Computed properties of Ru3NbN4 (Pm-3m)

Ru3NbN4 was built from Ti3NbN4 (Pm-3m; itself made from TiN by substitution) by replacing Ti by Ru.

How was it computed?
We optimised the atoms and lattice with plane-wave PBEsol in VASP, keeping the symmetry. For comparison we relaxed it with r2SCAN (VASP) and GAM (VASP).

Computing times, on virtual CPUs of a shared Intel Xeon server
Method | k-points | One run
PBEsol (VASP) | 8×8×8 | 2.5 min on 1 CPU
GAM (VASP) | 8×8×8 | 3 min on 1 CPU
r2SCAN (VASP) | 8×8×8 | 4.2 min on 1 CPU
One run is the wall time to compute the 8-atom cell from scratch, at fixed geometry with those k-points, plus any analysis of its bands, orbitals and charges, which differs between methods.

A machine-learned potential finds that this structure, once disturbed, distorts and gains at least 229 meV per atom. GAM is a nonseparable gradient functional of the Minnesota family, made for molecules, including those with transition metals. The density of states is a broadened average over interpolated bands, and can be 20% or more from the value at the Fermi level itself. Bulk Ru3NbN4 was computed with parallel spins. At its relaxed geometry under PBEsol, the lower of two antiparallel starts ends within 15 meV per magnetic atom, so the true order is left open.

Where are the atoms?
The crystal is cubic, Pm-3m (No. 221), with a = 4.289 Å. Its sites are N 3d (0, 0, 1/2), 1b (1/2, 1/2, 1/2); Ru 3c (0, 1/2, 1/2); Nb 1a (0, 0, 0).

What is known of its stability?
At 0 K, PBEsol finds it unstable against strain. In PBEsol it is unstable against its elements.

What does the calculation predict?
Property | PBEsol | r2SCAN | GAM
Formation energy (eV/atom) | 0.170 | n/a | n/a
Spin moment per atom (μB) | 0.12 | 0.28 | 0.31
Volume per atom (Å³) | 9.86 | n/a | n/a
Density of states at E_F (states/eV per atom) | 1.00 | 0.66 | 0.74
Highest phonon at Γ (cm⁻¹) | 379 | n/a | n/a

It has no band gap in PBEsol, and the states at the Fermi level are mainly Ru d. With 11×11×11 k-points in place of 8×8×8, PBEsol gives a spin moment per atom of 0.17 μB. The hybrid HSE06 in the program VASP has no result, as it failed a test of convergence.